Relaxed structures: CaC2

Hydrostatic pressure was applied to CaC2. The atoms and the lattice relaxed at each pressure.

CaC2 (I4/mmm), relaxed in RPBE (GPAW):
{"group": "I4/mmm", "cell": {"a": 3.965, "c": 6.452}, "sites": [["C", "4e", 0, 0, 0.4019], ["Ca", "2a", 0, 0, 0]]}

CaC2 (I4/mmm), relaxed in r2SCAN+D3(BJ) (GPAW):
{"group": "I4/mmm", "cell": {"a": 3.839, "c": 6.381}, "sites": [["C", "4e", 0, 0, 0.4019], ["Ca", "2a", 0, 0, 0]]}

CaC2 (I4/mmm), at 5 GPa, relaxed in r2SCAN (VASP):
{"group": "I4/mmm", "cell": {"a": 3.761, "c": 6.314}, "sites": [["C", "4e", 0, 0, 0.401], ["Ca", "2a", 0, 0, 0]]}

CaC2 (I4/mmm), at 5 GPa, relaxed in PBEsol (Quantum ESPRESSO):
{"group": "I4/mmm", "cell": {"a": 3.708, "c": 6.247}, "sites": [["C", "4e", 0, 0, 0.3992], ["Ca", "2a", 0, 0, 0]]}

CaC2 (I4/mmm), at 5 GPa, relaxed in RPBE (GPAW):
{"group": "I4/mmm", "cell": {"a": 3.824, "c": 6.356}, "sites": [["C", "4e", 0, 0, 0.4007], ["Ca", "2a", 0, 0, 0]]}

CaC2 (I4/mmm), at 5 GPa, relaxed in r2SCAN+D3(BJ) (GPAW):
{"group": "I4/mmm", "cell": {"a": 3.734, "c": 6.291}, "sites": [["C", "4e", 0, 0, 0.4008], ["Ca", "2a", 0, 0, 0]]}

CaC2 (I4/mmm), at 10 GPa, relaxed in r2SCAN (VASP):
{"group": "I4/mmm", "cell": {"a": 3.679, "c": 6.237}, "sites": [["C", "4e", 0, 0, 0.4], ["Ca", "2a", 0, 0, 0]]}

CaC2 (I4/mmm), at 10 GPa, relaxed in PBEsol (Quantum ESPRESSO):
{"group": "I4/mmm", "cell": {"a": 3.627, "c": 6.173}, "sites": [["C", "4e", 0, 0, 0.3982], ["Ca", "2a", 0, 0, 0]]}

CaC2 (I4/mmm), at 10 GPa, relaxed in RPBE (GPAW):
{"group": "I4/mmm", "cell": {"a": 3.726, "c": 6.274}, "sites": [["C", "4e", 0, 0, 0.3996], ["Ca", "2a", 0, 0, 0]]}

CaC2 (I4/mmm), at 10 GPa, relaxed in r2SCAN+D3(BJ) (GPAW):
{"group": "I4/mmm", "cell": {"a": 3.656, "c": 6.216}, "sites": [["C", "4e", 0, 0, 0.3998], ["Ca", "2a", 0, 0, 0]]}

CaC2 (I4/mmm), at 15 GPa, relaxed in r2SCAN (VASP):
{"group": "I4/mmm", "cell": {"a": 3.613, "c": 6.171}, "sites": [["C", "4e", 0, 0, 0.3991], ["Ca", "2a", 0, 0, 0]]}

CaC2 (I4/mmm), at 15 GPa, relaxed in PBEsol (Quantum ESPRESSO):
{"group": "I4/mmm", "cell": {"a": 3.563, "c": 6.109}, "sites": [["C", "4e", 0, 0, 0.3973], ["Ca", "2a", 0, 0, 0]]}

CaC2 (I4/mmm), at 15 GPa, relaxed in RPBE (GPAW):
{"group": "I4/mmm", "cell": {"a": 3.651, "c": 6.204}, "sites": [["C", "4e", 0, 0, 0.3987], ["Ca", "2a", 0, 0, 0]]}

CaC2 (I4/mmm), at 15 GPa, relaxed in r2SCAN+D3(BJ) (GPAW):
{"group": "I4/mmm", "cell": {"a": 3.593, "c": 6.152}, "sites": [["C", "4e", 0, 0, 0.3989], ["Ca", "2a", 0, 0, 0]]}

CaC2 (I4/mmm), at 20 GPa, relaxed in r2SCAN (VASP):
{"group": "I4/mmm", "cell": {"a": 3.559, "c": 6.114}, "sites": [["C", "4e", 0, 0, 0.3983], ["Ca", "2a", 0, 0, 0]]}

CaC2 (I4/mmm), at 20 GPa, relaxed in PBEsol (Quantum ESPRESSO):
{"group": "I4/mmm", "cell": {"a": 3.509, "c": 6.052}, "sites": [["C", "4e", 0, 0, 0.3965], ["Ca", "2a", 0, 0, 0]]}

CaC2 (I4/mmm), at 20 GPa, relaxed in RPBE (GPAW):
{"group": "I4/mmm", "cell": {"a": 3.59, "c": 6.142}, "sites": [["C", "4e", 0, 0, 0.3979], ["Ca", "2a", 0, 0, 0]]}

CaC2 (I4/mmm), at 20 GPa, relaxed in r2SCAN+D3(BJ) (GPAW):
{"group": "I4/mmm", "cell": {"a": 3.54, "c": 6.095}, "sites": [["C", "4e", 0, 0, 0.3982], ["Ca", "2a", 0, 0, 0]]}
